Mg2Hg3ZnS6 (P3m1)

Mg2Hg3ZnS6 was built from Cd2Hg3ZnS6 (P3m1; itself made from CdS by substitution) by replacing Cd by Mg.

VASP relaxed the cell in PBEsol, with PBE PAW potentials (Mg, S, Zn, Hg), a 450 eV cutoff, Gaussian smearing of 0.02 eV. A copy was also relaxed with the hybrid HSE06 (VASP) and the machine-learned potential PET-OMat-S.

Computing times, on virtual CPUs of a shared Intel Xeon server
Method | k-points | One run
PBEsol (VASP) | 7×7×1 | not given
r2SCAN (GPAW) | 7×7×1 | 6 min on 8 CPUs
TASK (VASP) | 7×7×1 | not given
B1WC (VASP) | 4×4×1 | not given
HSE06 (VASP) | 4×4×1 | not given
PET-OMat-S | n/a | under 1 s on 1 CPU
One run is the wall time to compute the 12-atom cell from scratch, at fixed geometry with those k-points, plus any analysis of its bands, orbitals and charges, which differs between methods. Semilocal runs correct the energies, forces and stresses of B1WC (VASP) and HSE06 (VASP) for a coarse k-mesh, and a single run's time leaves them out.

Spin-orbit coupling is left out of the properties listed below, though the crystal holds Hg. The formation energy's elemental references include the S8 molecule. The HSE06 k-mesh is coarse, which can put its gap about 0.05 eV off.

Property | PBEsol | HSE06 | PET-OMat-S
Band gap (eV) | 0.47 | 1.48 | n/a
Formation energy (eV/atom) | −0.670 | −0.762 | −0.650
Volume per atom (Å³) | 23.44 | 23.88 | 24.50
Bulk modulus (GPa) | 61 | n/a | 53
Harmonic-mean electron mass (m_e) | 0.088 | 0.158 | n/a

In PBEsol the gap is direct; the valence edge is mainly S p and Hg d; the conduction edge is mainly Hg s and S s.

At 0 K, PBEsol finds no imaginary vibration at the zone centre.

data_Mg2Hg3ZnS6
_symmetry_space_group_name_H-M 'P3m1'
_symmetry_Int_Tables_number 156
_cell_length_a 4.049
_cell_length_b 4.049
_cell_length_c 19.809
_cell_angle_alpha 90
_cell_angle_beta 90
_cell_angle_gamma 120
loop_
_atom_site_label
_atom_site_fract_x
_atom_site_fract_y
_atom_site_fract_z
S1 0.3333 0.6667 0.2812
S2 0 0 0.1313
S3 0.3333 0.6667 0.6179
S4 0 0 0.4572
S5 0.3333 0.6667 0.9702
S6 0 0 0.7937
Zn1 0.3333 0.6667 0.1636
Mg1 0 0 0.0074
Mg2 0.3333 0.6667 0.4941
Hg1 0 0 0.3293
Hg2 0.3333 0.6667 0.8422
Hg3 0 0 0.666